Relaxed structures: ZrV3S5Te3

In ZrV3S5Te3, every Zr atom was replaced by Ti, Sn or Hf. Each began in the structure of ZrV3S5Te3, and the atoms and the lattice relaxed within its symmetry.

TiV3S5Te3 (P3m1), spin-polarized, relaxed in rev-vdW-DF2 (VASP):
{"group": "P3m1", "cell": {"a": 3.341, "c": 25.275}, "sites": [["S", "1b", "1/3", "2/3", 0.0773], ["S", "1b", "1/3", "2/3", 0.1908], ["S", "1b", "1/3", "2/3", 0.56], ["S", "1c", "2/3", "1/3", 0.3069], ["S", "1c", "2/3", "1/3", 0.8155], ["Te", "1b", "1/3", "2/3", 0.6875], ["Te", "1c", "2/3", "1/3", 0.4342], ["Te", "1c", "2/3", "1/3", 0.9516], ["Ti", "1b", "1/3", "2/3", 0.8707], ["V", "1b", "1/3", "2/3", 0.3588], ["V", "1c", "2/3", "1/3", 0.1342], ["V", "1c", "2/3", "1/3", 0.6124]]}

SnV3S5Te3 (P3m1), spin-polarized, unstable to distortion according to a learned potential, relaxed in rev-vdW-DF2 (VASP):
{"group": "P3m1", "cell": {"a": 3.362, "c": 26.148}, "sites": [["S", "1b", "1/3", "2/3", 0.0893], ["S", "1b", "1/3", "2/3", 0.1981], ["S", "1b", "1/3", "2/3", 0.554], ["S", "1c", "2/3", "1/3", 0.3098], ["S", "1c", "2/3", "1/3", 0.7975], ["Sn", "1b", "1/3", "2/3", 0.8603], ["Te", "1b", "1/3", "2/3", 0.6768], ["Te", "1c", "2/3", "1/3", 0.4324], ["Te", "1c", "2/3", "1/3", 0.9736], ["V", "1b", "1/3", "2/3", 0.3597], ["V", "1c", "2/3", "1/3", 0.144], ["V", "1c", "2/3", "1/3", 0.6042]]}

HfV3S5Te3 (P3m1), spin-polarized, relaxed in rev-vdW-DF2 (VASP):
{"group": "P3m1", "cell": {"a": 3.367, "c": 25.446}, "sites": [["Hf", "1b", "1/3", "2/3", 0.8707], ["S", "1b", "1/3", "2/3", 0.0805], ["S", "1b", "1/3", "2/3", 0.1927], ["S", "1b", "1/3", "2/3", 0.558], ["S", "1c", "2/3", "1/3", 0.3077], ["S", "1c", "2/3", "1/3", 0.81], ["Te", "1b", "1/3", "2/3", 0.684], ["Te", "1c", "2/3", "1/3", 0.4334], ["Te", "1c", "2/3", "1/3", 0.9577], ["V", "1b", "1/3", "2/3", 0.3587], ["V", "1c", "2/3", "1/3", 0.1369], ["V", "1c", "2/3", "1/3", 0.6097]]}
